Relaxed structures: TaMoN

In TaMoN, one Mo atom in 8 was replaced by Cd or Hf. All runs used one cell of 24 atoms, in which the atoms and the lattice relaxed.

Cd substituting for Mo in TaMoN (P4/nmm), 1 in 8, relaxed in r2SCAN:
{"group": "I4mm", "cell": {"a": 6.135, "c": 15.921}, "sites": [["Cd", "2a", 0, 0, 0.2952], ["Mo", "2a", 0, 0, 0.8013], ["Mo", "4b", 0, 0.5, 0.2989], ["Mo", "8c", 0.2442, 0.2442, 0.6984], ["N", "2a", 0, 0, 0.4472], ["N", "2a", 0, 0, 0.9408], ["N", "4b", 0, 0.5, 0.439], ["N", "8c", 0.2494, 0.2494, 0.0608], ["Ta", "2a", 0, 0, 0.0831], ["Ta", "2a", 0, 0, 0.5823], ["Ta", "4b", 0, 0.5, 0.0824], ["Ta", "8c", 0.2496, 0.2496, 0.4182]]}

Cd substituting for Mo in TaMoN (P4/nmm), 1 in 8, relaxed in PBEsol:
{"group": "I4mm", "cell": {"a": 6.115, "c": 15.77}, "sites": [["Cd", "2a", 0, 0, 0.2957], ["Mo", "2a", 0, 0, 0.8013], ["Mo", "4b", 0, 0.5, 0.2986], ["Mo", "8c", 0.245, 0.245, 0.6985], ["N", "2a", 0, 0, 0.447], ["N", "2a", 0, 0, 0.9401], ["N", "4b", 0, 0.5, 0.4377], ["N", "8c", 0.2497, 0.2497, 0.0617], ["Ta", "2a", 0, 0, 0.0817], ["Ta", "2a", 0, 0, 0.5819], ["Ta", "4b", 0, 0.5, 0.0808], ["Ta", "8c", 0.2493, 0.2493, 0.4193]]}

Cd substituting for Mo in TaMoN (P4/nmm), 1 in 8, relaxed in r2SCAN+SOC:
{"group": "I4mm", "cell": {"a": 6.133, "c": 15.927}, "sites": [["Cd", "2a", 0, 0, 0.2953], ["Mo", "2a", 0, 0, 0.8013], ["Mo", "4b", 0, 0.5, 0.2989], ["Mo", "8c", 0.2446, 0.2446, 0.6983], ["N", "2a", 0, 0, 0.4475], ["N", "2a", 0, 0, 0.9408], ["N", "4b", 0, 0.5, 0.4391], ["N", "8c", 0.2493, 0.2493, 0.0607], ["Ta", "2a", 0, 0, 0.083], ["Ta", "2a", 0, 0, 0.5824], ["Ta", "4b", 0, 0.5, 0.0824], ["Ta", "8c", 0.2495, 0.2495, 0.4182]]}

Cd substituting for Mo in TaMoN (P4/nmm), 1 in 8, relaxed in HSE06:
{"group": "I4mm", "cell": {"a": 6.122, "c": 15.804}, "sites": [["Cd", "2a", 0, 0, 0.2948], ["Mo", "2a", 0, 0, 0.8008], ["Mo", "4b", 0, 0.5, 0.2985], ["Mo", "8c", 0.2432, 0.2432, 0.6988], ["N", "2a", 0, 0, 0.4465], ["N", "2a", 0, 0, 0.9408], ["N", "4b", 0, 0.5, 0.4386], ["N", "8c", 0.2495, 0.2495, 0.0611], ["Ta", "2a", 0, 0, 0.0836], ["Ta", "2a", 0, 0, 0.5822], ["Ta", "4b", 0, 0.5, 0.0823], ["Ta", "8c", 0.2497, 0.2497, 0.9183]]}

Hf substituting for Mo in TaMoN (P4/nmm), 1 in 8, relaxed in r2SCAN:
{"group": "I4mm", "cell": {"a": 6.184, "c": 15.698}, "sites": [["Hf", "2a", 0, 0, 0.2939], ["Mo", "2a", 0, 0, 0.8006], ["Mo", "4b", 0, 0.5, 0.2978], ["Mo", "8c", 0.2447, 0.2447, 0.7005], ["N", "2a", 0, 0, 0.4401], ["N", "2a", 0, 0, 0.9402], ["N", "4b", 0, 0.5, 0.4388], ["N", "8c", 0.2497, 0.2497, 0.0613], ["Ta", "2a", 0, 0, 0.0841], ["Ta", "2a", 0, 0, 0.5832], ["Ta", "4b", 0, 0.5, 0.0832], ["Ta", "8c", 0.2494, 0.2494, 0.9178]]}

Hf substituting for Mo in TaMoN (P4/nmm), 1 in 8, relaxed in PBEsol:
{"group": "I4mm", "cell": {"a": 6.158, "c": 15.576}, "sites": [["Hf", "2a", 0, 0, 0.2938], ["Mo", "2a", 0, 0, 0.8006], ["Mo", "4b", 0, 0.5, 0.2979], ["Mo", "8c", 0.2446, 0.2446, 0.7006], ["N", "2a", 0, 0, 0.4397], ["N", "2a", 0, 0, 0.9395], ["N", "4b", 0, 0.5, 0.438], ["N", "8c", 0.2497, 0.2497, 0.062], ["Ta", "2a", 0, 0, 0.0831], ["Ta", "2a", 0, 0, 0.5822], ["Ta", "4b", 0, 0.5, 0.0821], ["Ta", "8c", 0.2499, 0.2499, 0.9187]]}

Hf substituting for Mo in TaMoN (P4/nmm), 1 in 8, relaxed in r2SCAN+SOC:
{"group": "I4mm", "cell": {"a": 6.182, "c": 15.699}, "sites": [["Hf", "2a", 0, 0, 0.2939], ["Mo", "2a", 0, 0, 0.8007], ["Mo", "4b", 0, 0.5, 0.2979], ["Mo", "8c", 0.2447, 0.2447, 0.7005], ["N", "2a", 0, 0, 0.4402], ["N", "2a", 0, 0, 0.9404], ["N", "4b", 0, 0.5, 0.4389], ["N", "8c", 0.2497, 0.2497, 0.0612], ["Ta", "2a", 0, 0, 0.0842], ["Ta", "2a", 0, 0, 0.5832], ["Ta", "4b", 0, 0.5, 0.0833], ["Ta", "8c", 0.2494, 0.2494, 0.9177]]}

Hf substituting for Mo in TaMoN (P4/nmm), 1 in 8, relaxed in HSE06:
{"group": "I4mm", "cell": {"a": 6.165, "c": 15.617}, "sites": [["Hf", "2a", 0, 0, 0.2934], ["Mo", "2a", 0, 0, 0.8005], ["Mo", "4b", 0, 0.5, 0.2975], ["Mo", "8c", 0.2443, 0.2443, 0.7006], ["N", "2a", 0, 0, 0.44], ["N", "2a", 0, 0, 0.9401], ["N", "4b", 0, 0.5, 0.4384], ["N", "8c", 0.2499, 0.2499, 0.0616], ["Ta", "2a", 0, 0, 0.0841], ["Ta", "2a", 0, 0, 0.5833], ["Ta", "4b", 0, 0.5, 0.0832], ["Ta", "8c", 0.2492, 0.2492, 0.918]]}
